Crystal record: LiAlCr4S8 (F-43m)

This crystal was built from CuAlCr4S8 (F-43m) by replacing Cu by Li.

VASP relaxed the cell in PBE, with PBE PAW potentials (Li_sv, Al, S, Cr_pv), a 520 eV cutoff, Gaussian smearing of 0.02 eV. A copy was also relaxed with the machine-learned potential MACE-MPA-0.

Computing times, on virtual CPUs of a shared server
Method | k-points | One run
PBE (VASP) | 5×5×5 | 4.5 min on 2 CPUs
MACE-MPA-0 | n/a | under 1 s on 1 CPU
One run is the wall time to compute the 14-atom cell from scratch, at fixed geometry with those k-points, plus any analysis of its bands, orbitals and charges, which differs between methods.

The formation energy's elemental references include the S8 molecule. Bulk LiAlCr4S8 was computed with parallel spins. At its relaxed geometry under PBE, one antiparallel start ends about 20 meV per magnetic atom higher, and no other order was tried.

The crystal is cubic (F-43m). Its primitive cell in POSCAR format:
LiAlCr4S8
1.0
0 5.0193 5.0193
5.0193 0 5.0193
5.0193 5.0193 0
Al S Cr Li
1 8 4 1
Direct
0.5 0.5 0.5
0.8867 0.8867 0.8867
0.8867 0.8867 0.3399
0.8867 0.3399 0.8867
0.3399 0.8867 0.8867
0.3672 0.3672 0.3672
0.3672 0.3672 0.8985
0.3672 0.8985 0.3672
0.8985 0.3672 0.3672
0.1211 0.1211 0.1211
0.1211 0.1211 0.6368
0.1211 0.6368 0.1211
0.6368 0.1211 0.1211
0.75 0.75 0.75

Property | PBE | MACE-MPA-0
Band gap (eV) | 0.57 | n/a
Formation energy (eV/atom) | −0.873 | −0.858
Spin moment per atom (μB) | 0.86 | n/a
Volume per atom (Å³) | 18.07 | 18.12
Bulk modulus (GPa) | n/a | 83
Harmonic-mean electron mass (m_e) | 0.515 | n/a

In PBE the valence edge is mainly Cr d and S p; the conduction edge is mainly Cr d.

At 0 K, MACE-MPA-0 finds no imaginary vibration at the zone centre.